Crystal record: HfCoNi (P-4m2)

This crystal was modelled from ZrNi2 (Fd-3m) by replacing Zr by Hf, then making a 2 + 2 superlattice of Ni and Co (001) planes.

How was it computed?
Quantum ESPRESSO relaxed the cell in PBE, with GBRV 1.5 ultrasoft PBE pseudopotentials, cutoffs of 45 Ry for the orbitals and 360 Ry for the density, and Gaussian smearing of 0.1 eV. That geometry also served for optB88-vdW (VASP). A copy was also relaxed with the machine-learned potential PET-OMat-S.

Computing times, on virtual CPUs of a shared server
Method | k-points | One run
PBE (Quantum ESPRESSO) | 7×7×5 | 3.7 min on 16 CPUs
optB88-vdW (VASP) | 7×7×5 | not given
PET-OMat-S | n/a | under 1 s on 1 CPU
One run is the wall time to compute the 12-atom cell from scratch, at fixed geometry with those k-points, plus any analysis of its bands, orbitals and charges, which differs between methods.

The density of states is a broadened average over interpolated bands, and can be 20% or more from the value at the Fermi level itself. The spins were started parallel, and another order may lie lower.

Where are the atoms?
The crystal is tetragonal (P-4m2). Its primitive cell in extended XYZ format, in Å:
12
Lattice="4.8702 0 0 0 4.8702 0 0 0 6.91" pbc="T T T"
Co 1.219 2.435 0.883
Co 0 1.216 2.572
Co 0 3.654 2.572
Co 3.651 2.435 0.883
Ni 3.657 0 4.312
Ni 2.435 3.648 6.053
Ni 2.435 1.222 6.053
Ni 1.213 0 4.312
Hf 0 0 0.02
Hf 2.435 2.435 3.435
Hf 2.435 0 1.727
Hf 0 2.435 5.182

What is known of its stability?
At 0 K, PET-OMat-S finds no imaginary vibration in a supercell of 48 atoms.

What does the calculation predict?
Property | Method and value
Formation energy (eV/atom) | PBE gives −0.404, PET-OMat-S gives −0.425
Spin moment per atom (μB) | PBE gives 0.16, optB88-vdW gives 0.07
Volume per atom (Å³) | PBE gives 13.66, PET-OMat-S gives 13.59
Bulk modulus (GPa) | PET-OMat-S gives 170
Density of states within 0.4 eV of E_F (states/eV per atom) | PBE gives 1.05, optB88-vdW gives 1.08

It has no band gap in PBE, and the states at the Fermi level are mainly Co d and Ni d.